Relaxed structures from a DFT study of Ag on Al's site in Al2O3 (R-3c); Ag relaxed off the site

They can include metastable forms, forms that only their symmetry keeps from distorting, and reference structures, such as a clean host or a free molecule. Many lattices were held, and may come from another functional.

A supercell with the defect (1 Ag, 31 Al and 48 O atoms, charge -2), relaxed in r2SCAN:
80
Lattice="-4.7539 -8.2341 0 -9.5079 0 0 -4.7539 -2.7447 -8.6536" pbc="T T T"
Al -14.262 -8.234 -8.415
Al -9.512 -8.194 -8.415
Al -11.849 -4.132 -8.415
Al -7.162 -4.14 -8.415
O -13.432 -9.566 -7.566
O -8.387 -9.28 -7.605
O -15.829 -8.287 -7.566
O -11.156 -8.349 -7.568
O -13.524 -6.849 -7.566
O -8.761 -6.707 -7.58
O -10.938 -5.526 -7.58
O -6.205 -5.487 -7.569
O -13.352 -4.563 -7.604
O -8.824 -4.231 -7.579
O -11.162 -2.629 -7.569
O -6.783 -2.622 -7.606
Ag -4.754 -2.743 -7.246
Al -11.903 -6.875 -6.73
Al -7.109 -6.871 -6.73
Al -9.51 -2.722 -6.73
Al -9.508 -5.489 -6.256
Al -16.683 -9.622 -6.236
Al -11.849 -9.637 -6.236
Al -14.253 -5.443 -6.236
O -14.997 -9.715 -5.392
O -12.613 -8.132 -5.392
O -7.847 -8.102 -5.382
O -15.175 -6.858 -5.392
O -10.424 -6.858 -5.404
O -12.6 -5.624 -5.382
O -7.864 -5.6 -5.404
O -10.236 -4.013 -5.405
O -8.077 -2.746 -5.381
O -10.323 -9.645 -5.279
O -5.503 -4.12 -5.279
O -12.697 -2.707 -5.279
Al -14.262 -8.234 -4.571
Al -9.511 -8.233 -4.558
Al -11.882 -4.116 -4.558
Al -7.13 -4.121 -4.558
Al -4.754 -2.745 -4.25
Al -11.887 -6.863 -4.087
Al -7.128 -6.863 -4.087
Al -9.508 -2.742 -4.087
O -8.789 -6.962 -3.255
O -11.143 -5.374 -3.255
O -8.591 -4.131 -3.255
O -10.988 -8.202 -3.193
O -6.206 -8.235 -3.235
O -13.536 -6.975 -3.234
O -6.419 -5.413 -3.193
O -3.82 -4.105 -3.243
O -11.116 -2.851 -3.192
O -6.398 -2.873 -3.242
O -8.781 -1.255 -3.234
O -4.043 -1.255 -3.243
Al -9.508 -5.49 -2.404
Al -4.735 -5.474 -2.414
Al -7.127 -1.396 -2.414
Al -2.399 -1.364 -2.414
Al -14.262 -8.234 -1.898
Al -9.528 -8.239 -1.944
Al -11.879 -4.097 -1.944
Al -7.116 -4.132 -1.944
O -12.614 -8.343 -1.052
O -7.891 -8.346 -1.144
O -5.485 -6.755 -1.053
O -10.24 -6.746 -1.096
O -12.789 -5.462 -1.144
O -8.055 -5.496 -1.095
O -10.229 -4.229 -1.095
O -5.475 -4.229 -1.078
O -7.845 -2.662 -1.144
O -3.11 -2.629 -1.079
O -10.425 -1.373 -1.052
O -5.678 -1.379 -1.078
Al -7.188 -6.877 -0.231
Al -11.869 -6.805 -0.231
Al -9.466 -2.786 -0.231
Al -4.754 -2.745 -0.233

A supercell with the defect (1 Ag, 63 Al and 96 O atoms, charge -2), relaxed in r2SCAN:
160
Lattice="9.5079 -5.4894 -4.3268 0 10.9788 -4.3268 9.5079 5.4894 4.3268" pbc="T T T"
Ag 9.508 5.489 -7.256
Al 9.51 2.799 -6.23
Al 7.177 6.833 -6.23
Al 11.837 6.837 -6.23
O 8.781 -1.472 -5.413
O 8.582 1.367 -5.409
O 11.174 2.613 -5.391
O 6.183 5.485 -5.391
O 13.541 6.749 -5.409
O 6.401 8.353 -5.41
O 11.166 8.371 -5.391
O 8.757 4.118 -5.272
O 11.071 5.524 -5.272
O 8.696 6.826 -5.272
Al 9.514 0.02 -4.573
Al 4.768 8.219 -4.573
Al 14.242 8.23 -4.573
Al 7.129 4.112 -4.55
Al 11.89 4.119 -4.55
Al 9.504 8.238 -4.55
Al 9.508 5.489 -4.238
Al 9.502 -2.701 -4.087
Al 7.132 1.374 -4.084
Al 11.887 1.376 -4.096
Al 4.756 5.486 -4.096
Al 14.26 5.49 -4.084
Al 2.418 9.589 -4.087
Al 7.131 9.605 -4.084
Al 11.88 9.606 -4.096
Al 16.604 9.58 -4.087
O 10.642 -3.784 -3.28
O 10.235 -1.205 -3.256
O 12.808 0.003 -3.254
O 3.107 5.375 -3.254
O 3.347 8.207 -3.256
O 0.91 9.144 -3.28
O 14.942 9.466 -3.256
O 12.609 11.09 -3.254
O 16.972 11.108 -3.28
O 7.852 -2.85 -3.246
O 5.477 -1.243 -3.248
O 8.044 0 -3.243
O 5.479 1.263 -3.247
O 10.233 1.282 -3.248
O 7.831 2.825 -3.192
O 12.621 2.853 -3.244
O 5.668 4.112 -3.244
O 10.443 4.123 -3.222
O 15.183 4.113 -3.247
O 7.858 5.363 -3.222
O 12.654 5.369 -3.192
O 17.353 5.365 -3.248
O 5.502 6.965 -3.248
O 10.224 6.982 -3.222
O 14.994 6.966 -3.243
O 12.789 8.221 -3.248
O 17.558 8.225 -3.246
O 8.039 8.274 -3.192
O 5.486 9.502 -3.243
O 10.235 9.504 -3.244
O 3.114 11.093 -3.246
O 7.863 11.092 -3.247
O 5.693 12.346 -3.248
Al 7.128 -1.382 -2.398
Al 11.89 -1.394 -2.42
Al 4.755 2.748 -2.407
Al 14.259 2.745 -2.407
Al 9.507 2.767 -2.415
Al 2.355 6.868 -2.42
Al 7.15 6.852 -2.415
Al 11.866 6.85 -2.415
Al 16.649 6.865 -2.398
Al 4.747 10.986 -2.398
Al 9.51 10.976 -2.407
Al 14.278 10.994 -2.42
Al 4.754 0.001 -1.927
Al 9.511 0.01 -1.93
Al 14.245 0.002 -1.946
Al 2.387 4.131 -1.946
Al 7.141 4.122 -1.926
Al 11.875 4.124 -1.926
Al 16.639 4.116 -1.927
Al 4.761 8.227 -1.93
Al 9.507 8.223 -1.926
Al 14.252 8.232 -1.93
Al 11.892 12.335 -1.946
Al 7.132 12.351 -1.927
O 3.842 -1.379 -1.086
O 8.588 -1.355 -1.075
O 13.341 -1.36 -1.079
O 1.657 -0.105 -1.06
O 6.4 -0.106 -1.082
O 11.157 -0.101 -1.09
O 15.877 -0.11 -1.145
O 4.042 1.49 -1.091
O 8.783 1.485 -1.075
O 13.517 1.491 -1.108
O 18.278 1.488 -1.06
O 6.219 2.747 -1.074
O 10.961 2.749 -1.078
O 1.473 2.773 -1.145
O 15.705 2.756 -1.091
O 4.041 4.016 -1.108
O 8.78 4.007 -1.064
O 13.527 4.013 -1.074
O 1.659 5.595 -1.079
O 6.408 5.601 -1.078
O 11.156 5.601 -1.064
O 15.907 5.596 -1.082
O 3.841 6.856 -1.09
O 8.588 6.861 -1.064
O 13.338 6.864 -1.075
O 6.402 8.119 -1.075
O 11.154 8.118 -1.078
O 15.895 8.115 -1.075
O 4.041 9.708 -1.075
O 8.777 9.709 -1.074
O 13.525 9.713 -1.09
O 6.216 10.978 -1.082
O 10.966 10.961 -1.108
O 8.777 12.223 -1.091
O 13.523 12.234 -1.079
O 6.392 13.83 -1.086
O 11.173 13.806 -1.145
O 8.589 15.085 -1.06
Al 11.881 1.373 -0.253
Al 4.757 5.493 -0.253
Al 11.886 9.603 -0.253
Al 2.409 1.437 -0.23
Al 7.141 1.368 -0.241
Al 16.567 1.367 -0.23
Al 9.508 5.489 -0.226
Al 14.261 5.5 -0.241
Al 7.122 9.6 -0.241
Al 9.548 13.664 -0.23
Al 9.509 2.746 0.238
Al 4.8 2.76 0.234
Al 14.226 2.777 0.234
Al 7.131 6.86 0.238
Al 11.883 6.862 0.238
Al 9.498 10.931 0.234
O 10.421 1.363 1.066
O 15.07 1.451 1.085
O 7.862 2.639 1.089
O 12.589 2.644 1.057
O 3.23 2.692 1.085
O 5.504 4.244 1.057
O 10.229 4.23 1.091
O 8.057 5.495 1.091
O 12.799 5.489 1.089
O 10.238 6.743 1.091
O 5.477 6.762 1.066
O 7.862 8.34 1.089
O 12.625 8.344 1.066
O 10.432 9.58 1.057
O 10.224 12.325 1.085
Al 7.129 4.131 1.928
Al 11.873 4.109 1.928
Al 9.521 8.228 1.928
Al 9.508 5.489 2.438

A supercell with the defect (1 Ag, 31 Al and 48 O atoms, charge -2), relaxed in HSE06:
80
Lattice="-4.7509 -8.2288 0 -9.5018 0 0 -4.7509 -2.7429 -8.6486" pbc="T T T"
Al -14.253 -8.228 -8.411
Al -9.506 -8.189 -8.413
Al -11.842 -4.129 -8.413
Al -7.158 -4.137 -8.413
O -13.422 -9.56 -7.565
O -8.383 -9.277 -7.607
O -15.82 -8.282 -7.564
O -11.149 -8.343 -7.567
O -13.515 -6.843 -7.565
O -8.756 -6.702 -7.578
O -10.931 -5.522 -7.578
O -6.202 -5.483 -7.567
O -13.346 -4.558 -7.606
O -8.819 -4.229 -7.578
O -11.155 -2.628 -7.567
O -6.776 -2.619 -7.607
Ag -4.751 -2.741 -7.239
Al -11.896 -6.871 -6.73
Al -7.105 -6.867 -6.73
Al -9.504 -2.72 -6.73
Al -9.502 -5.486 -6.255
Al -16.672 -9.616 -6.235
Al -11.842 -9.63 -6.235
Al -14.245 -5.44 -6.236
O -14.987 -9.709 -5.392
O -12.605 -8.127 -5.392
O -7.842 -8.096 -5.382
O -15.166 -6.854 -5.392
O -10.417 -6.854 -5.404
O -12.592 -5.62 -5.382
O -7.859 -5.597 -5.404
O -10.229 -4.01 -5.405
O -8.071 -2.744 -5.382
O -10.317 -9.638 -5.278
O -5.499 -4.117 -5.278
O -12.689 -2.704 -5.278
Al -14.253 -8.229 -4.573
Al -9.506 -8.227 -4.559
Al -11.874 -4.112 -4.559
Al -7.126 -4.119 -4.559
Al -4.751 -2.743 -4.25
Al -11.88 -6.858 -4.087
Al -7.124 -6.859 -4.088
Al -9.501 -2.74 -4.087
O -8.784 -6.957 -3.256
O -11.136 -5.37 -3.257
O -8.586 -4.129 -3.257
O -10.982 -8.197 -3.194
O -6.202 -8.23 -3.236
O -13.528 -6.971 -3.236
O -6.415 -5.41 -3.194
O -3.817 -4.102 -3.244
O -6.394 -2.871 -3.243
O -11.109 -2.849 -3.193
O -8.776 -1.254 -3.236
O -4.041 -1.253 -3.244
Al -9.502 -5.486 -2.407
Al -4.731 -5.47 -2.417
Al -7.123 -1.396 -2.417
Al -2.398 -1.362 -2.417
Al -14.253 -8.229 -1.9
Al -9.522 -8.234 -1.945
Al -11.872 -4.094 -1.945
Al -7.112 -4.129 -1.945
O -12.607 -8.338 -1.054
O -7.887 -8.34 -1.147
O -5.481 -6.75 -1.055
O -10.234 -6.741 -1.098
O -12.78 -5.458 -1.147
O -8.05 -5.493 -1.098
O -10.222 -4.226 -1.098
O -5.471 -4.226 -1.081
O -7.839 -2.661 -1.148
O -3.108 -2.626 -1.081
O -10.419 -1.371 -1.055
O -5.675 -1.378 -1.08
Al -7.183 -6.873 -0.236
Al -11.863 -6.801 -0.236
Al -9.46 -2.784 -0.236
Al -4.751 -2.743 -0.237

A supercell with the defect (1 Ag, 31 Al and 48 O atoms, charge -2), relaxed in PBEsol:
80
Lattice="-4.7727 -8.2666 0 -9.5455 0 0 -4.7727 -2.7555 -8.6721" pbc="T T T"
Al -14.318 -8.266 -8.434
Al -9.553 -8.229 -8.433
Al -7.187 -4.157 -8.433
Al -11.898 -4.145 -8.433
O -13.478 -9.603 -7.585
O -8.424 -9.325 -7.62
O -11.204 -8.381 -7.589
O -15.896 -8.326 -7.584
O -13.581 -6.869 -7.585
O -8.798 -6.734 -7.599
O -10.981 -5.545 -7.599
O -6.229 -5.512 -7.59
O -13.41 -4.573 -7.619
O -8.857 -4.249 -7.599
O -11.204 -2.637 -7.589
O -6.802 -2.631 -7.621
Ag -4.773 -2.752 -7.279
Al -11.951 -6.9 -6.75
Al -9.545 -2.733 -6.75
Al -7.139 -6.9 -6.75
Al -14.313 -5.462 -6.25
Al -9.545 -5.511 -6.27
Al -16.749 -9.664 -6.25
Al -11.893 -9.673 -6.25
O -15.055 -9.756 -5.407
O -12.662 -8.163 -5.407
O -7.877 -8.134 -5.397
O -15.238 -6.884 -5.407
O -10.467 -6.884 -5.419
O -12.65 -5.647 -5.396
O -7.894 -5.625 -5.419
O -10.275 -4.027 -5.42
O -8.11 -2.755 -5.396
O -10.36 -9.684 -5.295
O -5.525 -4.133 -5.295
O -12.75 -2.719 -5.295
Al -14.318 -8.267 -4.587
Al -9.548 -8.265 -4.574
Al -11.928 -4.132 -4.574
Al -7.159 -4.138 -4.573
Al -4.773 -2.756 -4.264
Al -11.935 -6.89 -4.096
Al -7.156 -6.891 -4.096
Al -9.545 -2.752 -4.096
O -8.824 -6.99 -3.264
O -11.188 -5.394 -3.265
O -8.624 -4.146 -3.265
O -3.834 -4.12 -3.253
O -6.423 -2.885 -3.253
O -4.06 -1.259 -3.253
O -6.228 -8.268 -3.245
O -11.029 -8.233 -3.203
O -13.591 -7.004 -3.244
O -6.447 -5.432 -3.203
O -11.16 -2.865 -3.202
O -8.817 -1.258 -3.244
Al -9.545 -5.511 -2.415
Al -4.755 -5.495 -2.427
Al -7.154 -1.401 -2.427
Al -2.408 -1.371 -2.427
Al -14.319 -8.266 -1.9
Al -9.564 -8.272 -1.948
Al -11.928 -4.115 -1.948
Al -7.145 -4.146 -1.948
O -12.66 -8.377 -1.06
O -7.919 -8.381 -1.146
O -10.279 -6.771 -1.1
O -5.508 -6.778 -1.061
O -12.843 -5.486 -1.147
O -8.089 -5.516 -1.1
O -10.269 -4.249 -1.1
O -5.496 -4.246 -1.085
O -7.876 -2.668 -1.147
O -3.121 -2.638 -1.085
O -10.469 -1.381 -1.061
O -5.701 -1.384 -1.084
Al -7.215 -6.903 -0.238
Al -11.916 -6.834 -0.237
Al -9.506 -2.796 -0.237
Al -4.773 -2.755 -0.241
